Relaxed structures: Ta3In

The crystal structure of Ta3In was changed from P4/mmm to Pm-3n or Cmmm. The composition was held, and the atoms and the lattice relaxed within each structure's symmetry.

Ta3In (P4/mmm), relaxed in r2SCAN+SOC (our DFT code):
{"group": "P4/mmm", "cell": {"a": 3.432, "c": 6.347}, "sites": [["In", "1b", 0, 0, 0.5], ["Ta", "1a", 0, 0, 0], ["Ta", "2h", 0.5, 0.5, 0.2309]]}

Ta3In (P4/mmm), relaxed in SCAN+rVV10 (VASP):
{"group": "P4/mmm", "cell": {"a": 3.402, "c": 6.321}, "sites": [["In", "1b", 0, 0, 0.5], ["Ta", "1a", 0, 0, 0], ["Ta", "2h", 0.5, 0.5, 0.2277]]}

Ta3In (Pm-3n), relaxed in SCAN+rVV10 (VASP):
{"group": "Pm-3n", "cell": {"a": 5.255}, "sites": [["In", "2a", 0, 0, 0], ["Ta", "6c", 0, 0.5, 0.25]]}

Ta3In (Cmmm), relaxed in PBEsol (our DFT code):
{"group": "Cmmm", "cell": {"a": 3.386, "b": 4.686, "c": 9.306}, "sites": [["In", "2d", 0, 0, 0.5], ["Ta", "2a", 0, 0, 0], ["Ta", "4l", 0, 0.5, 0.2403]]}

Ta3In (Cmmm), relaxed in r2SCAN+SOC (our DFT code):
{"group": "Cmmm", "cell": {"a": 3.41, "b": 4.709, "c": 9.372}, "sites": [["In", "2d", 0, 0, 0.5], ["Ta", "2a", 0, 0, 0], ["Ta", "4l", 0, 0.5, 0.2408]]}

Ta3In (Cmmm), relaxed in SCAN+rVV10 (VASP):
{"group": "Cmmm", "cell": {"a": 3.393, "b": 4.643, "c": 9.306}, "sites": [["In", "2d", 0, 0, 0.5], ["Ta", "2a", 0, 0, 0], ["Ta", "4l", 0, 0.5, 0.2406]]}
